Crystal record: TiSnPt2S8 (C2/m)

The starting structure is that of SnS2 (Fd-3m), with 1/2 of the Sn replaced by Pt and 1/4 of the Sn replaced by Ti in one ordered arrangement.

Structure relaxed by PBE in the program VASP. Also run on that structure: mBJ (VASP). Relaxed separately: the machine-learned potential MACE-MPA-0.

Computing times, on virtual CPUs of a shared server
Method | k-points | One run
PBE (VASP) | 5×5×5 | 5.1 min on 2 CPUs
mBJ (VASP) | 5×5×5 | 23 min on 4 CPUs
MACE-MPA-0 | n/a | under 1 s on 1 CPU
One run is the wall time to compute the 12-atom cell from scratch, at fixed geometry with those k-points, plus any analysis of its bands, orbitals and charges, which differs between methods.

A machine-learned potential finds that this structure, once disturbed, distorts and gains at least 7 meV per atom. Spin-orbit coupling is left out of the properties listed below, though the crystal holds Pt. The formation energy's elemental references include the S8 molecule.

The crystal is monoclinic (C2/m). Its primitive cell in POSCAR format:
TiSnPt2S8
1.0
-3.5601 -2.0559 6.0558
0.1831 4.107 6.0558
-3.3845 2.0557 -6.0555
S Ti Sn Pt
8 1 1 2
Direct
0.2483 0.7384 0.2563
0.7384 0.2483 0.2563
0.2439 0.2439 0.7747
0.2529 0.2529 0.2258
0.7517 0.2616 0.7437
0.2616 0.7517 0.7437
0.7561 0.7561 0.2253
0.7471 0.7471 0.7742
0.5 0.5 0.5
0.5 0.5 0
0.5 0 0
0 0.5 0

At 0 K, MACE-MPA-0 finds it unstable, with imaginary vibration at the zone centre (down to 76i cm⁻¹).

Property | PBE | mBJ | MACE-MPA-0
Band gap (eV) | 0.39 | 1.08 | n/a
Formation energy (eV/atom) | −0.543 | n/a | −0.544
Volume per atom (Å³) | 21.60 | n/a | 21.34
Bulk modulus (GPa) | n/a | n/a | 42

In PBE the gap is indirect; the valence edge is mainly S p; the conduction edge is mainly Ti d and Pt d. The tight-binding model GFN1-xTB disagrees on the volume per atom, giving 19.02 Å³.